Computed properties of Li2MgSb (P4/mmm)

This crystal was built from LiBi (P4/mmm) by replacing 50% of the Bi by Mg in an ordered pattern, then replacing Bi by Sb.

Method
We optimised the atoms and lattice with plane-wave PBE in our DFT code, keeping the symmetry. For comparison we relaxed it with the machine-learned potential PET-OMAD-S, r2SCAN (our DFT code) and PBE+D3(BJ) (VASP).

Computing times, on virtual CPUs of a shared Intel Xeon (Granite Rapids) server
Method | k-points | One run
PBE (our DFT code) | 8×8×8 | 21 s on 1 CPU
PBE+D3(BJ) (VASP) | 8×8×8 | not given
r2SCAN (our DFT code) | 8×8×8 | 11 s on 1 CPU
PET-OMAD-S | n/a | under 1 s on 1 CPU
One run is the wall time to compute the 4-atom cell from scratch, at fixed geometry with those k-points, plus any analysis of its bands, orbitals and charges, which differs between methods.

The density of states is a broadened average over interpolated bands, and can be 20% or more from the value at the Fermi level itself.

Structure
data_Li2MgSb
_symmetry_space_group_name_H-M 'P4/mmm'
_symmetry_Int_Tables_number 123
_cell_length_a 4.268
_cell_length_b 4.268
_cell_length_c 4.328
_cell_angle_alpha 90
_cell_angle_beta 90
_cell_angle_gamma 90
loop_
_atom_site_label
_atom_site_fract_x
_atom_site_fract_y
_atom_site_fract_z
Li1 0 0.5 0.5
Sb1 0 0 0
Mg1 0.5 0.5 0

Properties
Formation energy (eV/atom): PBE gives −0.431, PET-OMAD-S gives −0.433, r2SCAN gives −0.485, PBE+D3(BJ) gives −0.473
Volume per atom (Å³): PBE gives 19.71, PET-OMAD-S gives 19.28, r2SCAN gives 19.51, PBE+D3(BJ) gives 18.36
Bulk modulus (GPa): PBE gives 36, PET-OMAD-S gives 34
Density of states at E_F (states/eV per atom): PBE gives 0.21, r2SCAN gives 0.18, PBE+D3(BJ) gives 0.21
Shear modulus (GPa): PBE gives 30, PET-OMAD-S gives 29
Debye temperature from elasticity (K): PBE gives 360, PET-OMAD-S gives 356
Highest phonon at Γ (cm⁻¹): PBE gives 336, PET-OMAD-S gives 314, r2SCAN gives 356, PBE+D3(BJ) gives 364

It has no band gap in PBE.

Stability
At 0 K, PBE finds no imaginary vibration at the zone centre.